Relaxed structures: ZnTe

Biaxial strain was applied to ZnTe in the (11-20) plane. Positive strain is tensile. The atoms and the rest of the lattice relaxed, so that the only stress is the imposed one.

ZnTe (P6422), relaxed in LDA (our DFT code):
{"group": "P6_422", "cell": {"a": 4.218, "c": 9.457}, "sites": [["Te", "3d", 0, 0.5, "5/6"], ["Zn", "3c", 0, 0.5, "1/3"]]}

ZnTe (P6422), relaxed in BEEF-vdW (VASP):
{"group": "P6_422", "cell": {"a": 4.38, "c": 9.893}, "sites": [["Te", "3d", 0, 0.5, "5/6"], ["Zn", "3c", 0, 0.5, "1/3"]]}

ZnTe (P6422), relaxed in WC (SIESTA):
{"group": "P6_422", "cell": {"a": 4.203, "c": 9.756}, "sites": [["Te", "3d", 0, 0.5, "5/6"], ["Zn", "3c", 0, 0.5, "1/3"]]}

ZnTe (P6422), -2.4% biaxial strain in the (11-20) plane, relaxed in LDA (our DFT code):
{"group": "C222", "cell": {"a": 4.308, "b": 7.13, "c": 9.23}, "sites": [["Te", "2c", 0, 0.5, 0.5], ["Te", "4k", 0.25, 0.25, 0.1676], ["Zn", "2b", 0, 0.5, 0], ["Zn", "4k", 0.25, 0.25, 0.6695]]}

ZnTe (P6422), -2.4% biaxial strain in the (11-20) plane, relaxed in BEEF-vdW (VASP):
{"group": "C222", "cell": {"a": 4.465, "b": 7.404, "c": 9.655}, "sites": [["Te", "2c", 0, 0.5, 0.5], ["Te", "4k", 0.25, 0.25, 0.1674], ["Zn", "2b", 0, 0.5, 0], ["Zn", "4k", 0.25, 0.25, 0.669]]}

ZnTe (P6422), -2.4% biaxial strain in the (11-20) plane, relaxed in WC (SIESTA):
{"group": "C222", "cell": {"a": 4.306, "b": 7.105, "c": 9.521}, "sites": [["Te", "2c", 0, 0.5, 0.5], ["Te", "4k", 0.25, 0.25, 0.1679], ["Zn", "2b", 0, 0.5, 0], ["Zn", "4k", 0.25, 0.25, 0.6697]]}

ZnTe (P6422), -1.2% biaxial strain in the (11-20) plane, relaxed in LDA (our DFT code):
{"group": "C222", "cell": {"a": 4.261, "b": 7.218, "c": 9.343}, "sites": [["Te", "2c", 0, 0.5, 0.5], ["Te", "4k", 0.25, 0.25, 0.1671], ["Zn", "2b", 0, 0.5, 0], ["Zn", "4k", 0.25, 0.25, 0.668]]}

ZnTe (P6422), -1.2% biaxial strain in the (11-20) plane, relaxed in BEEF-vdW (VASP):
{"group": "C222", "cell": {"a": 4.421, "b": 7.495, "c": 9.774}, "sites": [["Te", "2c", 0, 0.5, 0.5], ["Te", "4k", 0.25, 0.25, 0.167], ["Zn", "2b", 0, 0.5, 0], ["Zn", "4k", 0.25, 0.25, 0.6679]]}

ZnTe (P6422), -1.2% biaxial strain in the (11-20) plane, relaxed in WC (SIESTA):
{"group": "C222", "cell": {"a": 4.253, "b": 7.192, "c": 9.638}, "sites": [["Te", "2c", 0, 0.5, 0.5], ["Te", "4k", 0.25, 0.25, 0.1674], ["Zn", "2b", 0, 0.5, 0], ["Zn", "4k", 0.25, 0.25, 0.6679]]}

ZnTe (P6422), +1.2% biaxial strain in the (11-20) plane, relaxed in HSE06 (our DFT code):
{"group": "C222", "cell": {"a": 4.275, "b": 7.56, "c": 9.847}, "sites": [["Te", "2c", 0, 0.5, 0.5], ["Te", "4k", 0.25, 0.25, 0.1663], ["Zn", "2b", 0, 0.5, 0], ["Zn", "4k", 0.25, 0.25, 0.6657]]}

ZnTe (P6422), +1.2% biaxial strain in the (11-20) plane, relaxed in PBEsol (VASP):
{"group": "C222", "cell": {"a": 4.225, "b": 7.478, "c": 9.69}, "sites": [["Te", "2c", 0, 0.5, 0.5], ["Te", "4k", 0.25, 0.25, 0.1663], ["Zn", "2b", 0, 0.5, 0], ["Zn", "4k", 0.25, 0.25, 0.6654]]}

ZnTe (P6422), +1.2% biaxial strain in the (11-20) plane, relaxed in r2SCAN (our DFT code):
{"group": "C222", "cell": {"a": 4.262, "b": 7.535, "c": 9.833}, "sites": [["Te", "2c", 0, 0.5, 0.5], ["Te", "4k", 0.25, 0.25, 0.1664], ["Zn", "2b", 0, 0.5, 0], ["Zn", "4k", 0.25, 0.25, 0.6657]]}

ZnTe (P6422), +1.2% biaxial strain in the (11-20) plane, relaxed in LDA (our DFT code):
{"group": "C222", "cell": {"a": 4.178, "b": 7.393, "c": 9.57}, "sites": [["Te", "2c", 0, 0.5, 0.5], ["Te", "4k", 0.25, 0.25, 0.1663], ["Zn", "2b", 0, 0.5, 0], ["Zn", "4k", 0.25, 0.25, 0.6655]]}

ZnTe (P6422), +1.2% biaxial strain in the (11-20) plane, relaxed in BEEF-vdW (VASP):
{"group": "C222", "cell": {"a": 4.343, "b": 7.677, "c": 10.011}, "sites": [["Te", "2c", 0, 0.5, 0.5], ["Te", "4k", 0.25, 0.25, 0.1664], ["Zn", "2b", 0, 0.5, 0], ["Zn", "4k", 0.25, 0.25, 0.6657]]}

ZnTe (P6422), +1.2% biaxial strain in the (11-20) plane, relaxed in WC (SIESTA):
{"group": "C222", "cell": {"a": 4.157, "b": 7.367, "c": 9.872}, "sites": [["Te", "2c", 0, 0.5, 0.5], ["Te", "4k", 0.25, 0.25, 0.1661], ["Zn", "2b", 0, 0.5, 0], ["Zn", "4k", 0.25, 0.25, 0.6654]]}

ZnTe (P6422), +2.4% biaxial strain in the (11-20) plane, relaxed in HSE06 (our DFT code):
{"group": "C222", "cell": {"a": 4.241, "b": 7.65, "c": 9.963}, "sites": [["Te", "2c", 0, 0.5, 0.5], ["Te", "4k", 0.25, 0.25, 0.166], ["Zn", "2b", 0, 0.5, 0], ["Zn", "4k", 0.25, 0.25, 0.6648]]}

ZnTe (P6422), +2.4% biaxial strain in the (11-20) plane, relaxed in PBEsol (VASP):
{"group": "C222", "cell": {"a": 4.188, "b": 7.566, "c": 9.805}, "sites": [["Te", "2c", 0, 0.5, 0.5], ["Te", "4k", 0.25, 0.25, 0.1659], ["Zn", "2b", 0, 0.5, 0], ["Zn", "4k", 0.25, 0.25, 0.6645]]}

ZnTe (P6422), +2.4% biaxial strain in the (11-20) plane, relaxed in r2SCAN (our DFT code):
{"group": "C222", "cell": {"a": 4.228, "b": 7.624, "c": 9.95}, "sites": [["Te", "2c", 0, 0.5, 0.5], ["Te", "4k", 0.25, 0.25, 0.1662], ["Zn", "2b", 0, 0.5, 0], ["Zn", "4k", 0.25, 0.25, 0.6648]]}

ZnTe (P6422), +2.4% biaxial strain in the (11-20) plane, relaxed in LDA (our DFT code):
{"group": "C222", "cell": {"a": 4.141, "b": 7.481, "c": 9.684}, "sites": [["Te", "2c", 0, 0.5, 0.5], ["Te", "4k", 0.25, 0.25, 0.1659], ["Zn", "2b", 0, 0.5, 0], ["Zn", "4k", 0.25, 0.25, 0.6644]]}

ZnTe (P6422), +2.4% biaxial strain in the (11-20) plane, relaxed in BEEF-vdW (VASP):
{"group": "C222", "cell": {"a": 4.311, "b": 7.768, "c": 10.13}, "sites": [["Te", "2c", 0, 0.5, 0.5], ["Te", "4k", 0.25, 0.25, 0.1661], ["Zn", "2b", 0, 0.5, 0], ["Zn", "4k", 0.25, 0.25, 0.665]]}

ZnTe (P6422), +2.4% biaxial strain in the (11-20) plane, relaxed in WC (SIESTA):
{"group": "C222", "cell": {"a": 4.119, "b": 7.455, "c": 9.989}, "sites": [["Te", "2c", 0, 0.5, 0.5], ["Te", "4k", 0.25, 0.25, 0.1656], ["Zn", "2b", 0, 0.5, 0], ["Zn", "4k", 0.25, 0.25, 0.6645]]}

ZnTe (P6422), +2.4% biaxial strain in the (11-20) plane, other dimensions held, relaxed in HSE06 (our DFT code):
{"group": "C222", "cell": {"a": 4.313, "b": 7.65, "c": 9.963}, "sites": [["Te", "2c", 0, 0.5, 0.5], ["Te", "4k", 0.25, 0.25, 0.1663], ["Zn", "2b", 0, 0.5, 0], ["Zn", "4k", 0.25, 0.25, 0.6656]]}

ZnTe (P6422), +2.4% biaxial strain in the (11-20) plane, other dimensions held, relaxed in PBEsol (VASP):
{"group": "C222", "cell": {"a": 4.266, "b": 7.566, "c": 9.805}, "sites": [["Te", "2c", 0, 0.5, 0.5], ["Te", "4k", 0.25, 0.25, 0.1663], ["Zn", "2b", 0, 0.5, 0], ["Zn", "4k", 0.25, 0.25, 0.6655]]}

ZnTe (P6422), +2.4% biaxial strain in the (11-20) plane, other dimensions held, relaxed in r2SCAN (our DFT code):
{"group": "C222", "cell": {"a": 4.299, "b": 7.624, "c": 9.95}, "sites": [["Te", "2c", 0, 0.5, 0.5], ["Te", "4k", 0.25, 0.25, 0.1664], ["Zn", "2b", 0, 0.5, 0], ["Zn", "4k", 0.25, 0.25, 0.6656]]}

ZnTe (P6422), +2.4% biaxial strain in the (11-20) plane, other dimensions held, relaxed in LDA (our DFT code):
{"group": "C222", "cell": {"a": 4.218, "b": 7.481, "c": 9.684}, "sites": [["Te", "2c", 0, 0.5, 0.5], ["Te", "4k", 0.25, 0.25, 0.1663], ["Zn", "2b", 0, 0.5, 0], ["Zn", "4k", 0.25, 0.25, 0.6654]]}

ZnTe (P6422), +2.4% biaxial strain in the (11-20) plane, other dimensions held, relaxed in BEEF-vdW (VASP):
{"group": "C222", "cell": {"a": 4.38, "b": 7.768, "c": 10.13}, "sites": [["Te", "2c", 0, 0.5, 0.5], ["Te", "4k", 0.25, 0.25, 0.1663], ["Zn", "2b", 0, 0.5, 0], ["Zn", "4k", 0.25, 0.25, 0.6658]]}

ZnTe (P6422), +2.4% biaxial strain in the (11-20) plane, other dimensions held, relaxed in WC (SIESTA):
{"group": "C222", "cell": {"a": 4.203, "b": 7.455, "c": 9.989}, "sites": [["Te", "2c", 0, 0.5, 0.5], ["Te", "4k", 0.25, 0.25, 0.1662], ["Zn", "2b", 0, 0.5, 0], ["Zn", "4k", 0.25, 0.25, 0.6654]]}
